Relaxed structures: PbI2

In PbI2, every Pb atom was replaced by Ge or Cd. Each began in the structure of PbI2, and the atoms and the lattice relaxed within its symmetry.

PbI2 (P-3m1), relaxed in r2SCAN+rVV10 (VASP):
{"group": "P-3m1", "cell": {"a": 4.568, "c": 7.066}, "sites": [["I", "2d", "1/3", "2/3", 0.2664], ["Pb", "1a", 0, 0, 0]]}

CdI2 (P-3m1), relaxed in r2SCAN+rVV10 (VASP):
{"group": "P-3m1", "cell": {"a": 4.257, "c": 6.915}, "sites": [["Cd", "1a", 0, 0, 0], ["I", "2d", "1/3", "2/3", 0.2492]]}

CdI2 (P-3m1), relaxed in rev-vdW-DF2 (VASP):
{"group": "P-3m1", "cell": {"a": 4.269, "c": 6.862}, "sites": [["Cd", "1a", 0, 0, 0], ["I", "2d", "1/3", "2/3", 0.2525]]}
